Relaxed structures: TiSiC2

In TiSiC2, every Ti atom was replaced by V or Nb. Each began in the structure of TiSiC2, and the atoms and the lattice relaxed within its symmetry.

TiSiC2 (R3m), relaxed in r2SCAN (VASP):
{"group": "R3m", "cell": {"a": 3.184, "c": 16.029}, "sites": [["C", "3a", 0, 0, 0.0065], ["C", "3a", 0, 0, 0.4943], ["Si", "3a", 0, 0, 0.1249], ["Ti", "3a", 0, 0, 0.6243]]}

TiSiC2 (R3m), relaxed in r2SCAN-L (VASP):
{"group": "R3m", "cell": {"a": 3.182, "c": 16.033}, "sites": [["C", "3a", 0, 0, 0.0066], ["C", "3a", 0, 0, 0.4943], ["Si", "3a", 0, 0, 0.1249], ["Ti", "3a", 0, 0, 0.6242]]}

TiSiC2 (R3m), relaxed in rSCAN (GPAW):
{"group": "R3m", "cell": {"a": 3.181, "c": 16.007}, "sites": [["C", "3a", 0, 0, 0.0063], ["C", "3a", 0, 0, 0.4944], ["Si", "3a", 0, 0, 0.1249], ["Ti", "3a", 0, 0, 0.6243]]}

TiSiC2 (R3m), relaxed in vdW-DF-cx (SIESTA):
{"group": "R3m", "cell": {"a": 3.192, "c": 16.075}, "sites": [["C", "3a", 0, 0, 0.0058], ["C", "3a", 0, 0, 0.495], ["Si", "3a", 0, 0, 0.1251], ["Ti", "3a", 0, 0, 0.6241]]}

VSiC2 (R3m), relaxed in r2SCAN (VASP):
{"group": "R3m", "cell": {"a": 3.096, "c": 15.798}, "sites": [["C", "3a", 0, 0, 0.0042], ["C", "3a", 0, 0, 0.4958], ["Si", "3a", 0, 0, 0.1266], ["V", "3a", 0, 0, 0.6234]]}

VSiC2 (R3m), relaxed in r2SCAN-L (VASP):
{"group": "R3m", "cell": {"a": 3.096, "c": 15.845}, "sites": [["C", "3a", 0, 0, 0.0045], ["C", "3a", 0, 0, 0.4956], ["Si", "3a", 0, 0, 0.1265], ["V", "3a", 0, 0, 0.6233]]}

VSiC2 (R3m), relaxed in rSCAN (GPAW):
{"group": "R3m", "cell": {"a": 3.097, "c": 15.787}, "sites": [["C", "3a", 0, 0, 0.0041], ["C", "3a", 0, 0, 0.4959], ["Si", "3a", 0, 0, 0.1266], ["V", "3a", 0, 0, 0.6235]]}

VSiC2 (R3m), relaxed in vdW-DF-cx (SIESTA):
{"group": "R3m", "cell": {"a": 3.104, "c": 15.882}, "sites": [["C", "3a", 0, 0, 0.5033], ["C", "3a", 0, 0, 0.9963], ["Si", "3a", 0, 0, 0.8735], ["V", "3a", 0, 0, 0.3769]]}

NbSiC2 (R3m), relaxed in r2SCAN (VASP):
{"group": "R3m", "cell": {"a": 3.201, "c": 16.622}, "sites": [["C", "3a", 0, 0, 0.5084], ["C", "3a", 0, 0, 0.9906], ["Nb", "3a", 0, 0, 0.3772], ["Si", "3a", 0, 0, 0.8737]]}

NbSiC2 (R3m), relaxed in r2SCAN-L (VASP):
{"group": "R3m", "cell": {"a": 3.199, "c": 16.683}, "sites": [["C", "3a", 0, 0, 0.5086], ["C", "3a", 0, 0, 0.9902], ["Nb", "3a", 0, 0, 0.3775], ["Si", "3a", 0, 0, 0.8738]]}

NbSiC2 (R3m), relaxed in rSCAN (GPAW):
{"group": "R3m", "cell": {"a": 3.198, "c": 16.583}, "sites": [["C", "3a", 0, 0, 0.009], ["C", "3a", 0, 0, 0.4918], ["Nb", "3a", 0, 0, 0.6228], ["Si", "3a", 0, 0, 0.1264]]}

NbSiC2 (R3m), relaxed in vdW-DF-cx (SIESTA):
{"group": "R3m", "cell": {"a": 3.203, "c": 16.689}, "sites": [["C", "3a", 0, 0, 0.0091], ["C", "3a", 0, 0, 0.4925], ["Nb", "3a", 0, 0, 0.6222], ["Si", "3a", 0, 0, 0.1263]]}

NbSiC2 (R3m), held on the lattice of TiSiC2, relaxed in r2SCAN (VASP):
{"group": "R3m", "cell": {"a": 3.184, "c": 16.027}, "sites": [["C", "3a", 0, 0, 0.0091], ["C", "3a", 0, 0, 0.4908], ["Nb", "3a", 0, 0, 0.6231], ["Si", "3a", 0, 0, 0.127]]}

NbSiC2 (R3m), held on the lattice of TiSiC2, relaxed in PBEsol (VASP):
{"group": "R3m", "cell": {"a": 3.169, "c": 15.993}, "sites": [["C", "3a", 0, 0, 0.5089], ["C", "3a", 0, 0, 0.991], ["Nb", "3a", 0, 0, 0.3773], ["Si", "3a", 0, 0, 0.8728]]}

NbSiC2 (R3m), held on the lattice of TiSiC2, relaxed in r2SCAN-L (VASP):
{"group": "R3m", "cell": {"a": 3.181, "c": 16.037}, "sites": [["C", "3a", 0, 0, 0.5094], ["C", "3a", 0, 0, 0.9905], ["Nb", "3a", 0, 0, 0.3771], ["Si", "3a", 0, 0, 0.873]]}

NbSiC2 (R3m), held on the lattice of TiSiC2, relaxed in rSCAN (GPAW):
{"group": "R3m", "cell": {"a": 3.181, "c": 16.007}, "sites": [["C", "3a", 0, 0, 0.0088], ["C", "3a", 0, 0, 0.4911], ["Nb", "3a", 0, 0, 0.6231], ["Si", "3a", 0, 0, 0.127]]}

NbSiC2 (R3m), held on the lattice of TiSiC2, relaxed in vdW-DF-cx (SIESTA):
{"group": "R3m", "cell": {"a": 3.192, "c": 16.076}, "sites": [["C", "3a", 0, 0, 0.5085], ["C", "3a", 0, 0, 0.9913], ["Nb", "3a", 0, 0, 0.3773], ["Si", "3a", 0, 0, 0.8729]]}
